Relaxed structures: Co4GeSi3

Biaxial strain was applied to Co4GeSi3 in the (10-10) plane. Positive strain is tensile. Indices refer to the conventional cell of the ordered crystal (R3). On the cubic axes of the simpler crystal in which Si and Ge aren't told apart, (10-10) is of the type {211}. The atoms and the rest of the lattice relaxed, so that the only stress is the imposed one.

Co4GeSi3 (R3), -1.2% biaxial strain in the (10-10) plane, relaxed in PBEsol (GPAW):
8
Lattice="-2.5456 -3.0981 -1.8271 -2.5482 0.0003 3.6575 -2.5456 3.0978 -1.8266" pbc="T T T"
Si -4.222 -0.567 -2.177
Co -3.434 1.544 -1.702
Co -3.443 -2.213 -0.515
Co -4.955 -0.003 -0.002
Ge -2.624 0.002 0.002
Si -4.223 2.132 0.596
Si -4.221 -1.564 1.596
Co -3.436 0.669 2.217

Co4GeSi3 (R3), -2.4% biaxial strain in the (10-10) plane, relaxed in PBEsol (GPAW):
8
Lattice="-2.514 -3.0609 -1.8466 -2.5186 0.0013 3.6975 -2.514 3.0596 -1.8444" pbc="T T T"
Si -4.169 -0.565 -2.196
Co -3.388 1.521 -1.716
Co -3.406 -2.18 -0.52
Co -4.899 -0.005 -0.004
Ge -2.59 0.005 0.004
Si -4.172 2.107 0.605
Si -4.17 -1.542 1.618
Co -3.393 0.659 2.234

Co4GeSi3 (R3), -3.6% biaxial strain in the (10-10) plane, relaxed in PBEsol (GPAW):
8
Lattice="-2.4828 -3.0243 -1.8697 -2.4881 0.0032 3.7416 -2.4828 3.021 -1.8643" pbc="T T T"
Si -4.115 -0.563 -2.217
Co -3.341 1.499 -1.732
Co -3.369 -2.149 -0.525
Co -4.843 -0.008 -0.006
Ge -2.555 0.008 0.005
Si -4.122 2.083 0.614
Si -4.121 -1.521 1.642
Co -3.35 0.651 2.25

Co4GeSi3 (R3), -3.6% biaxial strain in the (10-10) plane, other dimensions held, relaxed in PBEsol (GPAW):
8
Lattice="-2.4846 -3.0227 -1.8103 -2.4846 0 3.6206 -2.4846 3.0227 -1.8103" pbc="T T T"
Si -4.117 -0.559 -2.156
Co -3.346 1.506 -1.673
Co -3.36 -2.145 -0.517
Co -4.846 -0.006 -0.007
Ge -2.562 0.005 0.003
Si -4.119 2.082 0.582
Si -4.118 -1.525 1.586
Co -3.348 0.641 2.182
